Crystal record: Ca2PdIrIn (Pmmm)

Ca2PdIrIn was derived from Ca2Ir2In (Immm) by making a 1 + 1 superlattice of Ir and Pd (001) planes (on the ordered crystal's own axes).

Method
r2SCAN: meta-GGA DFT (VASP), gave the structure
PBEsol: plane-wave DFT (VASP), relaxed for itself
PET-OMAD-S: machine-learned potential, relaxed for itself

Computing times, on virtual CPUs of a shared Intel Xeon server
Method | k-points | One run
r2SCAN (VASP) | 7×5×4 | not given
r2SCAN (GPAW) | 7×5×4 | 24 min on 8 CPUs
PBEsol (VASP) | 7×5×4 | not given
SCAN (VASP) | 7×5×4 | not given
PET-OMAD-S | n/a | under 1 s on 1 CPU
One run is the wall time to compute the 10-atom cell from scratch, at fixed geometry with those k-points, plus any analysis of its bands, orbitals and charges, which differs between methods.

The density of states is a broadened average over interpolated bands, and can be 20% or more from the value at the Fermi level itself.

Structure
The crystal is orthorhombic (Pmmm). Its primitive cell in POSCAR format:
Ca2PdIrIn
1.0
0 -4.3598 0
-5.879 0 0
0 0 -8.812
Ca In Pd Ir
4 2 2 2
Direct
0 0 0.6965
0.5 0.5 0.2075
0.5 0.5 0.7925
0 0 0.3035
0.5 0 0
0 0.5 0.5
0 0.2655 0
0 0.7345 0
0.5 0.788 0.5
0.5 0.212 0.5

Properties
Formation energy (eV/atom): r2SCAN gives −0.664, PBEsol gives −0.570, PET-OMAD-S gives −0.570
Volume per atom (Å³): r2SCAN gives 22.59, PBEsol gives 21.96, PET-OMAD-S gives 21.95
Bulk modulus (GPa): PET-OMAD-S gives 76
Density of states within 0.4 eV of E_F (states/eV per atom): r2SCAN gives 0.42, PBEsol gives 0.46

It has no band gap in r2SCAN.

Stability
At 0 K, PET-OMAD-S finds no imaginary vibration in a supercell of 40 atoms.